Relaxed structures: CsBSe3

A uniaxial stress strained CsBSe3 along [010]. Positive strain is tensile. The atoms and the rest of the lattice relaxed, so that the only stress is the imposed one.

CsBSe3 (P21/c), relaxed in PBEsol (VASP):
{"group": "P2_1/c", "cell": {"a": 7.523, "b": 12.676, "c": 6.167, "beta": 105.59}, "sites": [["B", "4e", 0.2933, 0.7305, 0.8278], ["Cs", "4e", 0.2594, 0.077, 0.7069], ["Se", "4e", 0.0588, 0.6825, 0.3279], ["Se", "4e", 0.1986, 0.5922, 0.6697], ["Se", "4e", 0.4499, 0.6945, 0.1447]]}

CsBSe3 (P21/c), -1% uniaxial strain along [010], relaxed in PBEsol (VASP):
{"group": "P2_1/c", "cell": {"a": 7.551, "b": 12.552, "c": 6.177, "beta": 105.21}, "sites": [["B", "4e", 0.2926, 0.7304, 0.8243], ["Cs", "4e", 0.2586, 0.0777, 0.7045], ["Se", "4e", 0.0595, 0.6818, 0.3271], ["Se", "4e", 0.198, 0.5908, 0.6676], ["Se", "4e", 0.4482, 0.6941, 0.1395]]}

CsBSe3 (P21/c), -2% uniaxial strain along [010], relaxed in PBEsol (VASP):
{"group": "P2_1/c", "cell": {"a": 7.586, "b": 12.425, "c": 6.182, "beta": 104.95}, "sites": [["B", "4e", 0.2929, 0.7302, 0.8238], ["Cs", "4e", 0.2571, 0.0786, 0.7028], ["Se", "4e", 0.0612, 0.6813, 0.3282], ["Se", "4e", 0.1986, 0.5893, 0.6675], ["Se", "4e", 0.4474, 0.6935, 0.1379]]}

CsBSe3 (P21/c), -3% uniaxial strain along [010], relaxed in PBEsol (VASP):
{"group": "P2_1/c", "cell": {"a": 7.624, "b": 12.298, "c": 6.187, "beta": 104.68}, "sites": [["B", "4e", 0.2933, 0.73, 0.8233], ["Cs", "4e", 0.2555, 0.0797, 0.7011], ["Se", "4e", 0.063, 0.6808, 0.3294], ["Se", "4e", 0.1993, 0.5877, 0.6676], ["Se", "4e", 0.4467, 0.6928, 0.1364]]}

CsBSe3 (P21/c), -3% uniaxial strain along [010], other dimensions held, relaxed in PBEsol (VASP):
{"group": "P2_1/c", "cell": {"a": 7.524, "b": 12.298, "c": 6.168, "beta": 105.6}, "sites": [["B", "4e", 0.2971, 0.7296, 0.8303], ["Cs", "4e", 0.2554, 0.0785, 0.703], ["Se", "4e", 0.0622, 0.6818, 0.3311], ["Se", "4e", 0.2026, 0.5875, 0.6709], ["Se", "4e", 0.4527, 0.6918, 0.1473]]}
